Relaxed structures: In5GaAs5Sb

One point defect at a time was put into In5GaAs5Sb: Ga vacancy; In vacancy (site 1 of 5); Ga-on-In antisite (site 5 of 5). The perfect cell has 48 atoms. Its lattice was held, and the atoms relaxed.

A neutral Ga vacancy in In5GaAs5Sb (P3m1), 48-atom cell, spin-polarized, relaxed in PBEsol:
{"group": "P3m1", "cell": {"a": 8.586, "c": 21.277}, "sites": [["As", "1a", 0, 0, 0.0791], ["As", "1a", 0, 0, 0.4658], ["As", "1a", 0, 0, 0.7991], ["As", "1c", "2/3", "1/3", 0.6296], ["As", "1c", "2/3", "1/3", 0.9642], ["As", "3d", 0.0001, 0.5001, 0.7975], ["As", "3d", 0.0014, 0.5007, 0.4632], ["As", "3d", 0.0026, 0.5013, 0.1129], ["As", "3d", 0.1665, 0.3331, 0.6314], ["As", "3d", 0.1705, 0.3411, 0.9664], ["Ga", "3d", 0.0032, 0.5016, 0.9968], ["In", "1a", 0, 0, 0.3436], ["In", "1a", 0, 0, 0.6751], ["In", "1c", "2/3", "1/3", 0.1498], ["In", "1c", "2/3", "1/3", 0.5055], ["In", "1c", "2/3", "1/3", 0.84], ["In", "3d", 0.004, 0.502, 0.34], ["In", "3d", 0.1543, 0.3086, 0.1447], ["In", "3d", 0.1672, 0.3344, 0.5076], ["In", "3d", 0.1677, 0.3353, 0.8427], ["In", "3d", 0.5005, 0.001, 0.6738], ["Sb", "1c", "2/3", "1/3", 0.284], ["Sb", "3d", 0.164, 0.328, 0.2808]]}

A neutral In vacancy (site 1 of 5) in In5GaAs5Sb (P3m1), 48-atom cell, spin-polarized, relaxed in PBEsol:
{"group": "P3m1", "cell": {"a": 8.586, "c": 21.277}, "sites": [["As", "1a", 0, 0, 0.6319], ["As", "1a", 0, 0, 0.9632], ["As", "1b", "1/3", "2/3", 0.1151], ["As", "1b", "1/3", "2/3", 0.4601], ["As", "1b", "1/3", "2/3", 0.7962], ["As", "3d", 0.0002, 0.5001, 0.6285], ["As", "3d", 0.2988, 0.1494, 0.1166], ["As", "3d", 0.33, 0.165, 0.4626], ["As", "3d", 0.3344, 0.1672, 0.7965], ["As", "3d", 0.5002, 0.0004, 0.965], ["Ga", "1b", "1/3", "2/3", 0.9989], ["Ga", "3d", 0.3321, 0.166, 0.0014], ["In", "1a", 0, 0, 0.5084], ["In", "1a", 0, 0, 0.8393], ["In", "1b", "1/3", "2/3", 0.3361], ["In", "1b", "1/3", "2/3", 0.672], ["In", "3d", 0.0004, 0.5002, 0.8405], ["In", "3d", 0.0009, 0.5005, 0.5039], ["In", "3d", 0.3043, 0.1522, 0.3393], ["In", "3d", 0.3354, 0.1677, 0.6725], ["In", "3d", 0.5067, 0.0134, 0.1468], ["Sb", "1a", 0, 0, 0.2601], ["Sb", "3d", 0.5055, 0.0111, 0.2829]]}

A neutral Ga-on-In antisite (site 5 of 5) in In5GaAs5Sb (P3m1), 48-atom cell, relaxed in PBEsol:
{"group": "P3m1", "cell": {"a": 8.586, "c": 21.277}, "sites": [["As", "1a", 0, 0, 0.6295], ["As", "1a", 0, 0, 0.9617], ["As", "1b", "1/3", "2/3", 0.1115], ["As", "1b", "1/3", "2/3", 0.4629], ["As", "1b", "1/3", "2/3", 0.7889], ["As", "3d", 0.0014, 0.5007, 0.961], ["As", "3d", 0.0144, 0.5072, 0.6325], ["As", "3d", 0.3332, 0.1666, 0.1106], ["As", "3d", 0.3335, 0.1668, 0.7955], ["As", "3d", 0.3353, 0.1677, 0.4656], ["Ga", "1b", "1/3", "2/3", 0.6718], ["Ga", "1b", "1/3", "2/3", 0.9947], ["Ga", "3d", 0.3333, 0.1667, 0.9935], ["In", "1a", 0, 0, 0.1523], ["In", "1a", 0, 0, 0.5058], ["In", "1a", 0, 0, 0.837], ["In", "1b", "1/3", "2/3", 0.3398], ["In", "3d", 0.0031, 0.5016, 0.8358], ["In", "3d", 0.0036, 0.5018, 0.5081], ["In", "3d", 0.333, 0.1665, 0.6717], ["In", "3d", 0.3337, 0.1668, 0.3423], ["In", "3d", 0.5004, 0.0008, 0.1521], ["Sb", "1a", 0, 0, 0.286], ["Sb", "3d", 0.5008, 0.0017, 0.2853]]}
